Relaxed structures: HfN

Films of HfN with (10-10) faces were cut to different thicknesses. Each has the bulk's composition, and bare surfaces. The in-plane lattice was held at the bulk's, and all atoms relaxed.

The (10-10) surface of HfN (P63/mmc), 8.1 Å film, relaxed in PBEsol:
12
Lattice="3.1276 0 0 0 5.3907 0 0 0 20.2221" pbc="T T F"
Hf 0 1.348 6.716
N 1.564 0 7.37
N 1.564 2.696 7.37
Hf 0 4.043 8.205
Hf 1.564 1.348 9.245
N 0 0 10.111
N 0 2.695 10.111
Hf 1.564 4.043 10.977
Hf 0 1.348 12.018
N 1.564 0 12.852
N 1.564 2.695 12.852
Hf 0 4.043 13.506
